Relaxed structures: BaNi2Ga2

Films of BaNi2Ga2 with (100) faces were cut to different thicknesses. Each has the bulk's composition, and bare surfaces. Indices refer to the conventional cell of the ordered crystal (I4/mmm). The in-plane lattice was held at the bulk's, and all atoms relaxed.

BaNi2Ga2 (I4/mmm), relaxed in r2SCAN+rVV10:
{"group": "I4/mmm", "cell": {"a": 4.156, "c": 10.93}, "sites": [["Ba", "2a", 0, 0, 0], ["Ga", "4d", 0, 0.5, 0.25], ["Ni", "4e", 0, 0, 0.3677]]}

The (100) surface of BaNi2Ga2 (I4/mmm), 4.2 Å film, relaxed in r2SCAN:
10
Lattice="4.1689 0 0 0 11.1977 0 0 0 15.0771" pbc="T T F"
Ba 2.084 5.599 5.969
Ga 0 2.341 6.786
Ga 0 8.857 6.786
Ni 2.084 1.197 7.076
Ni 2.084 10 7.076
Ni 0 4.402 8.001
Ni 0 6.796 8.001
Ga 2.084 3.258 8.291
Ga 2.084 7.94 8.291
Ba 0 0 9.108

The (100) surface of BaNi2Ga2 (I4/mmm), 4.2 Å film, relaxed in PBEsol:
10
Lattice="4.1544 0 0 0 10.6311 0 0 0 15.0771" pbc="T T F"
Ba 2.077 5.316 6.023
Ga 0 2.227 6.688
Ga 0 8.404 6.688
Ni 2.077 1.153 7.009
Ni 2.077 9.478 7.009
Ni 0 4.163 8.068
Ni 0 6.468 8.068
Ga 2.077 3.089 8.389
Ga 2.077 7.542 8.389
Ba 0 0 9.055

The (100) surface of BaNi2Ga2 (I4/mmm), 4.2 Å film, relaxed in r2SCAN+rVV10:
10
Lattice="4.1559 0 0 0 10.9339 0 0 0 15.0771" pbc="T T F"
Ba 2.078 5.467 5.986
Ga 0 2.301 6.745
Ga 0 8.633 6.745
Ni 2.078 1.175 7.023
Ni 2.078 9.758 7.023
Ni 0 4.292 8.054
Ni 0 6.642 8.054
Ga 2.078 3.166 8.333
Ga 2.078 7.768 8.333
Ba 0 0 9.091

The (100) surface of BaNi2Ga2 (I4/mmm), 6.2 Å film, relaxed in r2SCAN:
15
Lattice="4.1689 0 0 0 11.1977 0 0 0 17.1543" pbc="T T F"
Ba 2.084 5.599 6.32
Ni 2.084 1.671 6.611
Ni 2.084 9.526 6.611
Ga 0 2.822 6.688
Ga 0 8.376 6.688
Ba 0 0 8.577
Ga 2.084 2.964 8.577
Ni 0 4.375 8.577
Ni 0 6.823 8.577
Ga 2.084 8.233 8.577
Ni 2.084 1.671 10.543
Ga 0 2.822 10.467
Ga 0 8.376 10.467
Ni 2.084 9.526 10.543
Ba 2.084 5.599 10.835

The (100) surface of BaNi2Ga2 (I4/mmm), 6.2 Å film, relaxed in PBEsol:
15
Lattice="4.1544 0 0 0 10.6311 0 0 0 17.1543" pbc="T T F"
Ba 2.077 5.316 6.421
Ni 2.077 1.275 6.611
Ga 0 2.538 6.619
Ga 0 8.093 6.619
Ni 2.077 9.356 6.611
Ba 0 0 8.577
Ga 2.077 2.698 8.577
Ni 0 4.072 8.577
Ni 0 6.559 8.577
Ga 2.077 7.933 8.577
Ni 2.077 1.275 10.543
Ga 0 2.538 10.535
Ga 0 8.093 10.535
Ni 2.077 9.356 10.543
Ba 2.077 5.316 10.733

The (100) surface of BaNi2Ga2 (I4/mmm), 6.2 Å film, relaxed in r2SCAN+rVV10:
15
Lattice="4.1559 0 0 0 10.9339 0 0 0 17.1543" pbc="T T F"
Ba 2.078 5.467 6.379
Ni 2.078 1.406 6.612
Ni 2.078 9.528 6.612
Ga 0 2.653 6.661
Ga 0 8.28 6.661
Ba 0 0 8.577
Ga 2.078 2.793 8.577
Ni 0 4.207 8.577
Ni 0 6.727 8.577
Ga 2.078 8.141 8.577
Ni 2.078 1.406 10.543
Ga 0 2.653 10.493
Ga 0 8.28 10.493
Ni 2.078 9.528 10.543
Ba 2.078 5.467 10.776

The (100) surface of BaNi2Ga2 (I4/mmm), 8.3 Å film, relaxed in r2SCAN:
20
Lattice="4.1689 0 0 0 11.1977 0 0 0 19.2314" pbc="T T F"
Ba 2.084 5.599 6.373
Ga 0 2.466 6.606
Ga 0 8.732 6.606
Ni 2.084 1.214 6.717
Ni 2.084 9.984 6.717
Ni 0 4.039 8.403
Ni 0 7.159 8.403
Ga 2.084 2.757 8.586
Ga 2.084 8.441 8.586
Ba 0 0 8.872
Ba 2.084 5.599 10.36
Ga 0 2.842 10.645
Ga 0 8.356 10.645
Ni 2.084 1.56 10.828
Ni 2.084 9.638 10.828
Ni 0 4.385 12.515
Ni 0 6.812 12.515
Ga 2.084 3.133 12.626
Ga 2.084 8.065 12.626
Ba 0 0 12.859

The (100) surface of BaNi2Ga2 (I4/mmm), 8.3 Å film, relaxed in PBEsol:
20
Lattice="4.1544 0 0 0 10.6311 0 0 0 19.2314" pbc="T T F"
Ba 2.077 5.316 6.342
Ga 0 2.42 6.597
Ga 0 8.211 6.597
Ni 2.077 1.195 6.695
Ni 2.077 9.436 6.695
Ni 0 3.996 8.44
Ni 0 6.635 8.44
Ga 2.077 2.656 8.607
Ga 2.077 7.975 8.607
Ba 0 0 8.781
Ba 2.077 5.316 10.451
Ga 0 2.659 10.624
Ga 0 7.972 10.624
Ni 2.077 1.319 10.792
Ni 2.077 9.312 10.792
Ni 0 4.12 12.536
Ni 0 6.511 12.536
Ga 2.077 2.896 12.634
Ga 2.077 7.735 12.634
Ba 0 0 12.889

The (100) surface of BaNi2Ga2 (I4/mmm), 8.3 Å film, relaxed in r2SCAN+rVV10:
20
Lattice="4.1559 0 0 0 10.9339 0 0 0 19.2314" pbc="T T F"
Ba 2.078 5.467 6.331
Ga 0 2.452 6.607
Ga 0 8.482 6.607
Ni 2.078 1.206 6.704
Ni 2.078 9.728 6.704
Ni 0 4.023 8.42
Ni 0 6.911 8.42
Ga 2.078 2.711 8.594
Ga 2.078 8.223 8.594
Ba 0 0 8.836
Ba 2.078 5.467 10.395
Ga 0 2.756 10.637
Ga 0 8.178 10.637
Ni 2.078 1.444 10.811
Ni 2.078 9.49 10.811
Ni 0 4.261 12.527
Ni 0 6.673 12.527
Ga 2.078 3.015 12.624
Ga 2.078 7.918 12.624
Ba 0 0 12.901

The (100) surface of BaNi2Ga2 (I4/mmm), 10.4 Å film, relaxed in r2SCAN:
25
Lattice="4.1689 0 0 0 11.1977 0 0 0 21.3085" pbc="T T F"
Ba 2.084 5.599 6.346
Ni 2.084 1.272 6.738
Ga 0 2.534 6.656
Ga 0 8.663 6.656
Ni 2.084 9.926 6.738
Ni 0 4.224 8.443
Ni 0 6.974 8.443
Ga 2.084 2.918 8.492
Ga 2.084 8.279 8.492
Ba 0 0 8.825
Ni 2.084 1.856 10.654
Ga 0 2.997 10.654
Ba 2.084 5.599 10.654
Ga 0 8.2 10.654
Ni 2.084 9.342 10.654
Ba 0 0 12.483
Ga 2.084 2.918 12.817
Ga 2.084 8.279 12.817
Ni 0 4.224 12.866
Ni 0 6.974 12.866
Ni 2.084 1.272 14.57
Ni 2.084 9.926 14.57
Ga 0 2.534 14.653
Ga 0 8.663 14.653
Ba 2.084 5.599 14.962

The (100) surface of BaNi2Ga2 (I4/mmm), 10.4 Å film, relaxed in PBEsol:
25
Lattice="4.1544 0 0 0 10.6311 0 0 0 21.3085" pbc="T T F"
Ba 2.077 5.316 6.36
Ga 0 2.45 6.621
Ga 0 8.181 6.621
Ni 2.077 1.222 6.722
Ni 2.077 9.409 6.722
Ni 0 4.047 8.491
Ni 0 6.584 8.491
Ga 2.077 2.752 8.567
Ga 2.077 7.879 8.567
Ba 0 0 8.744
Ni 2.077 1.458 10.654
Ga 0 2.761 10.654
Ba 2.077 5.316 10.654
Ga 0 7.87 10.654
Ni 2.077 9.173 10.654
Ba 0 0 12.565
Ga 2.077 2.752 12.742
Ga 2.077 7.879 12.742
Ni 0 4.047 12.818
Ni 0 6.584 12.818
Ni 2.077 1.222 14.586
Ni 2.077 9.409 14.586
Ga 0 2.45 14.687
Ga 0 8.181 14.687
Ba 2.077 5.316 14.949

The (100) surface of BaNi2Ga2 (I4/mmm), 10.4 Å film, relaxed in r2SCAN+rVV10:
25
Lattice="4.1559 0 0 0 10.9339 0 0 0 21.3085" pbc="T T F"
Ba 2.078 5.467 6.306
Ga 0 2.494 6.639
Ga 0 8.44 6.639
Ni 2.078 1.243 6.724
Ni 2.078 9.691 6.724
Ga 2.078 2.85 8.505
Ni 0 4.149 8.456
Ni 0 6.785 8.456
Ga 2.078 8.084 8.505
Ba 0 0 8.813
Ni 2.078 1.739 10.654
Ga 0 2.908 10.654
Ba 2.078 5.467 10.654
Ga 0 8.025 10.654
Ni 2.078 9.195 10.654
Ba 0 0 12.496
Ga 2.078 2.85 12.803
Ga 2.078 8.084 12.803
Ni 0 4.149 12.853
Ni 0 6.785 12.853
Ni 2.078 1.243 14.585
Ni 2.078 9.691 14.585
Ga 0 2.494 14.669
Ga 0 8.44 14.669
Ba 2.078 5.467 15.002
